Crystal record: SnZnSSe (R3m)

The starting structure is that of InSe (R3m), with In replaced by equal parts of Zn and Sn and half of the Se replaced by S in one ordered arrangement.

How was it computed?
The geometry is from rev-vdW-DF2 (VASP, 450 eV cutoff) under symmetry constraints. Single-point runs followed with the hybrid HSE06@PBE (GPAW) and MS2 (GPAW).

Computing times, on virtual CPUs of a shared server
Method | k-points | One run
rev-vdW-DF2 (VASP) | 8×8×8 | not given
MS2 (GPAW) | 8×8×8 | 13 min on 2 CPUs
HSE06@PBE (GPAW) | 5×5×5 | 11 min on 2 CPUs
One run is the wall time to compute the 4-atom cell from scratch, at fixed geometry with those k-points, plus any analysis of its bands, orbitals and charges, which differs between methods.

The HSE06@PBE k-mesh misses a band edge, which was reached by a step of 0.32 eV along the rev-vdW-DF2 bands. The formation energy's elemental references include the S8 molecule. In rev-vdW-DF2, the valence edge lies off the points of symmetry and was only roughly located, which at times puts the hole mass 10% or more off.

Where are the atoms?
The crystal is trigonal (R3m). Its primitive cell in POSCAR format:
SnZnSSe
1.0
-3.8925 0 0
1.9462 -3.371 0
1.9462 1.1237 7.9564
S Zn Se Sn
1 1 1 1
Direct
0.7359 0.3679 0.1038
0.0345 0.0173 0.0518
0.3259 0.1629 0.4888
0.7883 0.8942 0.6825

What does the calculation predict?
Property | Method and value
Band gap (eV) | rev-vdW-DF2 gives 0.84, HSE06@PBE gives 1.37, MS2 gives 0.94
Formation energy (eV/atom) | rev-vdW-DF2 gives −0.514
Volume per atom (Å³) | rev-vdW-DF2 gives 26.10
Bulk modulus (GPa) | rev-vdW-DF2 gives 27
Harmonic-mean electron mass (m_e) | MS2 gives 0.419
Harmonic-mean hole mass (m_e) | rev-vdW-DF2 gives 0.41, MS2 gives 0.42
Shear modulus (GPa) | rev-vdW-DF2 gives 12
Highest TO phonon at Γ (cm⁻¹) | rev-vdW-DF2 gives 323

In rev-vdW-DF2 the gap is indirect; the valence edge is mainly Se p and S p; the conduction edge is mainly Se p and Sn p.

What is known of its stability?
At 0 K, rev-vdW-DF2 finds no imaginary vibration at the zone centre.